Relaxed structures: NiSe2

In NiSe2, every Se atom was replaced by S or Te. Each began in the structure of NiSe2, and the atoms and the lattice relaxed within its symmetry.

NiSe2 (Pnnm), relaxed in OFR2 (VASP):
{"group": "Pnnm", "cell": {"a": 4.879, "b": 5.921, "c": 3.632}, "sites": [["Ni", "2a", 0, 0, 0], ["Se", "4g", 0.2097, 0.3741, 0]]}

NiSe2 (Pnnm), relaxed in LDA (CP2K):
{"group": "Pnnm", "cell": {"a": 4.816, "b": 5.836, "c": 3.602}, "sites": [["Ni", "2a", 0, 0, 0], ["Se", "4g", 0.2124, 0.3715, 0]]}

NiS2 (Pnnm), relaxed in OFR2 (VASP):
{"group": "Pnnm", "cell": {"a": 4.551, "b": 5.545, "c": 3.488}, "sites": [["Ni", "2a", 0, 0, 0], ["S", "4g", 0.1851, 0.3878, 0]]}

NiS2 (Pnnm), relaxed in LDA (CP2K):
{"group": "Pnnm", "cell": {"a": 4.485, "b": 5.452, "c": 3.434}, "sites": [["Ni", "2a", 0, 0, 0], ["S", "4g", 0.1875, 0.3861, 0]]}

NiTe2 (Pnnm), relaxed in r2SCAN (our DFT code):
{"group": "Pnnm", "cell": {"a": 5.358, "b": 6.5, "c": 3.924}, "sites": [["Ni", "2a", 0, 0, 0], ["Te", "4g", 0.2244, 0.3644, 0]]}

NiTe2 (Pnnm), relaxed in PBEsol (our DFT code):
{"group": "Pnnm", "cell": {"a": 5.282, "b": 6.394, "c": 3.891}, "sites": [["Ni", "2a", 0, 0, 0], ["Te", "4g", 0.2272, 0.3605, 0]]}

NiTe2 (Pnnm), relaxed in r2SCAN+rVV10 (our DFT code):
{"group": "Pnnm", "cell": {"a": 5.33, "b": 6.466, "c": 3.903}, "sites": [["Ni", "2a", 0, 0, 0], ["Te", "4g", 0.2244, 0.363, 0]]}

NiTe2 (Pnnm), relaxed in OFR2 (VASP):
{"group": "Pnnm", "cell": {"a": 5.312, "b": 6.427, "c": 3.893}, "sites": [["Ni", "2a", 0, 0, 0], ["Te", "4g", 0.2254, 0.3622, 0]]}

NiTe2 (Pnnm), relaxed in LDA (CP2K):
{"group": "Pnnm", "cell": {"a": 5.295, "b": 6.383, "c": 3.876}, "sites": [["Ni", "2a", 0, 0, 0], ["Te", "4g", 0.2273, 0.3595, 0]]}

NiS2 (Pnnm), held on the lattice of NiSe2, relaxed in r2SCAN (our DFT code):
{"group": "Pnnm", "cell": {"a": 4.891, "b": 6.002, "c": 3.652}, "sites": [["Ni", "2a", 0, 0, 0], ["S", "4g", 0.1764, 0.3983, 0]]}

NiS2 (Pnnm), held on the lattice of NiSe2, relaxed in PBEsol (our DFT code):
{"group": "Pnnm", "cell": {"a": 4.848, "b": 5.878, "c": 3.632}, "sites": [["Ni", "2a", 0, 0, 0], ["S", "4g", 0.1806, 0.3946, 0]]}

NiS2 (Pnnm), held on the lattice of NiSe2, relaxed in r2SCAN+rVV10 (our DFT code):
{"group": "Pnnm", "cell": {"a": 4.879, "b": 5.969, "c": 3.632}, "sites": [["Ni", "2a", 0, 0, 0], ["S", "4g", 0.177, 0.3971, 0]]}

NiS2 (Pnnm), held on the lattice of NiSe2, relaxed in OFR2 (VASP):
{"group": "Pnnm", "cell": {"a": 4.879, "b": 5.922, "c": 3.631}, "sites": [["Ni", "2a", 0, 0, 0], ["S", "4g", 0.1794, 0.395, 0]]}

NiS2 (Pnnm), held on the lattice of NiSe2, relaxed in LDA (CP2K):
{"group": "Pnnm", "cell": {"a": 4.816, "b": 5.836, "c": 3.603}, "sites": [["Ni", "2a", 0, 0, 0], ["S", "4g", 0.1819, 0.3936, 0]]}
